Computed properties of Cd4Zn4Te7Se (P3m1)

Cd4Zn4Te7Se was derived from CdHgTe2 (P3m1; itself made from CdTe by substitution) by replacing 12.5% of the Te by Se in an ordered pattern, then replacing Hg by Zn.

The geometry is from PBEsol (VASP, 450 eV cutoff) under symmetry constraints. Values from the machine-learned potential PET-OMat-S follow a separate relaxation.

Computing times, on virtual CPUs of a shared server
Method | k-points | One run
PBEsol (VASP) | 3×3×3 | 5.8 min on 1 CPU
PET-OMat-S | n/a | under 1 s on 1 CPU
One run is the wall time to compute the 16-atom cell from scratch, at fixed geometry with those k-points, plus any analysis of its bands, orbitals and charges, which differs between methods.

Spin-orbit coupling is left out of the properties listed below, though the crystal holds Te.

Property | Method and value
Band gap (eV) | PBEsol gives 0.76
Formation energy (eV/atom) | PBEsol gives −0.392, PET-OMat-S gives −0.475
Volume per atom (Å³) | PBEsol gives 30.25, PET-OMat-S gives 32.06
Bulk modulus (GPa) | PET-OMat-S gives 39

In PBEsol the gap is direct; the valence edge is mainly Te p; the conduction edge is mainly Te s, Zn s and Cd s. Local-orbital RPBE in the program SIESTA disagrees on the band gap, giving 1.19 eV.

At 0 K, PET-OMat-S finds no imaginary vibration at the zone centre.

The crystal is trigonal (P3m1). Its primitive cell in extended XYZ format, in Å:
16
Lattice="0 -7.2509 0 -4.3894 0 7.6026 -8.7788 0 0" pbc="T T T"
Cd -10.973 -3.639 6.441
Cd -6.584 -3.637 6.336
Cd -8.688 -3.639 2.482
Cd -4.481 -3.639 2.482
Se -6.584 -2.607 1.267
Te -2.195 -2.595 1.289
Te -8.798 -2.595 5.057
Te -4.37 -2.595 5.057
Te -10.973 -6.444 6.371
Te -6.584 -6.426 6.336
Te -8.748 -6.444 2.517
Te -4.42 -6.444 2.517
Zn -6.584 -0.142 1.267
Zn -2.195 -7.221 1.271
Zn -8.783 -7.221 5.066
Zn -4.386 -7.221 5.066